Relaxed structures: TiRuO4

Films of TiRuO4 with (100) faces were cut to different thicknesses. Each has the bulk's composition, and bare surfaces. The in-plane lattice was held at the bulk's, and all atoms relaxed.

The (100) surface of TiRuO4 (P-421m), 4.7 Å film, relaxed in PBE:
12
Lattice="4.6649 0 0 0 5.8788 0 0 0 17.245" pbc="T T F"
O 3.032 2.121 6.411
O 3.226 5.089 6.581
Ti 2.64 3.615 7.425
Ru 2.448 0.718 7.559
O 1.27 5.193 8.208
O 1.378 2.284 8.335
O 3.711 3.595 8.91
O 3.602 0.686 9.037
Ru 0.116 5.16 9.686
Ti 0.308 2.264 9.82
O 0.893 0.79 10.664
O 0.7 3.758 10.835

The (100) surface of TiRuO4 (P-421m), 7.0 Å film, relaxed in PBE:
18
Lattice="4.6649 0 0 0 5.8788 0 0 0 19.5775" pbc="T T F"
O 2.86 2.142 6.394
O 3.023 5.08 6.515
Ti 2.489 3.632 7.449
Ru 2.317 0.717 7.539
O 1.249 2.226 8.321
O 1.249 5.155 8.276
O 3.593 0.763 8.892
O 3.7 3.674 8.863
Ti 0 2.21 9.789
Ru 0 5.217 9.789
O 1.072 0.763 10.686
O 0.965 3.674 10.714
O 3.416 2.226 11.257
O 3.416 5.155 11.302
Ru 2.347 0.717 12.038
Ti 2.176 3.632 12.129
O 1.642 5.08 13.063
O 1.805 2.142 13.183

The (100) surface of TiRuO4 (P-421m), 9.3 Å film, relaxed in PBE:
24
Lattice="4.6649 0 0 0 5.8788 0 0 0 21.91" pbc="T T F"
O 2.826 2.12 6.349
O 3.117 5.085 6.531
Ti 2.544 3.627 7.44
Ru 2.416 0.716 7.548
O 1.308 5.141 8.231
O 1.323 2.229 8.329
O 3.76 3.642 8.829
O 3.69 0.732 8.866
Ru 0.036 5.2 9.743
Ti 0.194 2.28 9.84
O 1.063 0.771 10.681
O 1.047 3.695 10.703
O 3.38 2.184 11.207
O 3.396 5.108 11.229
Ti 2.526 3.599 12.07
Ru 2.369 0.679 12.167
O 1.357 5.147 13.044
O 1.428 2.236 13.081
O 3.655 3.65 13.581
O 3.641 0.738 13.679
Ru 0.084 5.163 14.362
Ti 0.212 2.252 14.47
O 0.785 0.794 15.379
O 0.494 3.759 15.561
